Relaxed structures: InN

Films of InN with (110) faces were cut to different thicknesses. Each has the bulk's composition, and bare surfaces. The in-plane lattice was held at the bulk's, and all atoms relaxed.

The (110) surface of InN (F-43m), 5.3 Å film, relaxed in PBEsol (GPAW):
6
Lattice="4.9796 0 0 0 3.5211 0 0 0 16.5279" pbc="T T F"
N 3.674 0 6.444
In 2.633 1.761 6.658
In 4.911 0 8.264
N 1.149 1.761 8.264
In 2.633 1.761 9.87
N 3.674 0 10.084

The (110) surface of InN (F-43m), 7.1 Å film, relaxed in PBEsol (GPAW):
8
Lattice="4.9796 0 0 0 3.5211 0 0 0 18.2918" pbc="T T F"
N 3.686 0 6.449
In 2.651 1.761 6.719
In 4.936 0 8.2
N 1.176 1.761 8.27
N 3.666 0 10.022
In 2.446 1.761 10.092
In 0.161 0 11.572
N 1.196 1.761 11.843

The (110) surface of InN (F-43m), 8.8 Å film, relaxed in PBEsol (GPAW):
10
Lattice="4.9796 0 0 0 3.5211 0 0 0 20.0557" pbc="T T F"
N 3.703 0 6.449
In 2.67 1.761 6.703
In 4.936 0 8.229
N 1.182 1.761 8.254
N 3.695 0 10.028
In 2.444 1.761 10.028
In 4.936 0 11.827
N 1.182 1.761 11.802
In 2.67 1.761 13.352
N 3.703 0 13.606

The (110) surface of InN (F-43m), 10.6 Å film, relaxed in PBEsol (GPAW):
12
Lattice="4.9796 0 0 0 3.5211 0 0 0 21.8196" pbc="T T F"
N 3.711 0 6.45
In 2.678 1.761 6.711
In 4.95 0 8.221
N 1.193 1.761 8.26
N 3.695 0 10.016
In 2.447 1.761 10.051
In 4.936 0 11.769
N 1.205 1.761 11.804
N 3.683 0 13.56
In 2.46 1.761 13.599
In 0.188 0 15.109
N 1.221 1.761 15.37
